Relaxed structures: HfTiSi4

Films of HfTiSi4 with (001) faces were cut to different thicknesses. Each has the bulk's composition, and bare surfaces. Indices refer to the conventional cell of the ordered crystal (C2/m). The in-plane lattice was held at the bulk's, and all atoms relaxed.

HfTiSi4 (C2/m), relaxed in PBEsol:
{"group": "C2/m", "cell": {"a": 15.613, "b": 3.592, "c": 7.195, "beta": 117.41}, "sites": [["Hf", "4i", 0.1029, 0, 0.2271], ["Si", "4i", 0.0571, 0.5, 0.9243], ["Si", "4i", 0.0592, 0.5, 0.4414], ["Si", "4i", 0.2477, 0.5, 0.8757], ["Si", "4i", 0.248, 0, 0.6268], ["Ti", "4i", 0.1044, 0, 0.7299]]}

The (001) surface of HfTiSi4 (C2/m), 6.4 Å film, relaxed in PBEsol:
12
Lattice="8.0104 -0.0002 0 -0.8052 3.5004 0 0 0 18.42" pbc="T T F"
Si 0.597 1.98 6.498
Si 3.779 2.712 6.856
Hf 6.402 3.315 7.361
Ti 2.403 0.553 7.852
Si 4.934 1.135 8.339
Si 0.13 1.873 8.8
Si 2.292 2.37 9.62
Si 5.499 3.108 10.081
Ti 0.825 0.19 10.568
Hf 4.031 0.927 11.059
Si 6.653 1.53 11.564
Si 1.825 2.263 11.922

The (001) surface of HfTiSi4 (C2/m), 12.8 Å film, relaxed in PBEsol:
24
Lattice="8.0104 -0.0002 0 -0.8052 3.5004 0 0 0 24.807" pbc="T T F"
Si 0.583 1.977 6.512
Si 3.763 2.708 6.787
Hf 6.402 3.315 7.423
Ti 2.386 0.549 7.849
Si 4.931 1.134 8.276
Si 0.182 1.885 8.826
Si 2.374 2.389 9.567
Si 5.469 3.101 9.981
Ti 0.774 0.178 10.685
Hf 4.078 0.938 10.967
Si 6.663 1.533 11.596
Si 1.73 2.241 11.898
Si 3.92 2.745 12.909
Si 6.998 3.453 13.211
Hf 2.378 0.547 13.84
Ti 5.681 1.307 14.122
Si 0.182 1.884 14.826
Si 3.276 2.596 15.24
Si 5.468 3.101 15.981
Si 1.524 0.351 16.531
Ti 4.069 0.936 16.958
Hf 7.259 1.67 17.384
Si 1.887 2.277 18.02
Si 5.067 3.008 18.295

The (001) surface of HfTiSi4 (C2/m), 19.2 Å film, relaxed in PBEsol:
36
Lattice="8.0104 -0.0002 0 -0.8052 3.5004 0 0 0 31.1939" pbc="T T F"
Si 0.588 1.978 6.52
Si 3.762 2.708 6.786
Hf 6.409 3.317 7.435
Ti 2.388 0.549 7.848
Si 4.936 1.135 8.264
Si 0.192 1.887 8.835
Si 2.39 2.393 9.565
Si 5.473 3.102 9.975
Ti 0.779 0.179 10.698
Hf 4.086 0.94 10.973
Si 6.672 1.535 11.581
Si 1.75 2.245 11.902
Si 3.953 2.752 12.893
Si 7.003 3.454 13.182
Hf 2.402 0.552 13.858
Ti 5.691 1.309 14.136
Si 0.194 1.888 14.782
Si 3.352 2.614 15.222
Si 5.526 3.114 15.971
Si 1.478 0.34 16.412
Ti 3.992 0.918 17.058
Hf 7.281 1.675 17.336
Si 1.875 2.274 18.011
Si 4.925 2.976 18.301
Si 7.128 3.483 19.292
Si 3.011 0.693 19.613
Hf 5.598 1.288 20.22
Ti 0.894 2.048 20.496
Si 3.405 2.626 21.219
Si 6.488 3.335 21.629
Si 1.481 0.341 22.359
Si 4.748 1.092 22.93
Ti 7.295 1.678 23.346
Hf 2.469 2.411 23.759
Si 5.116 3.02 24.408
Si 1.085 0.25 24.674
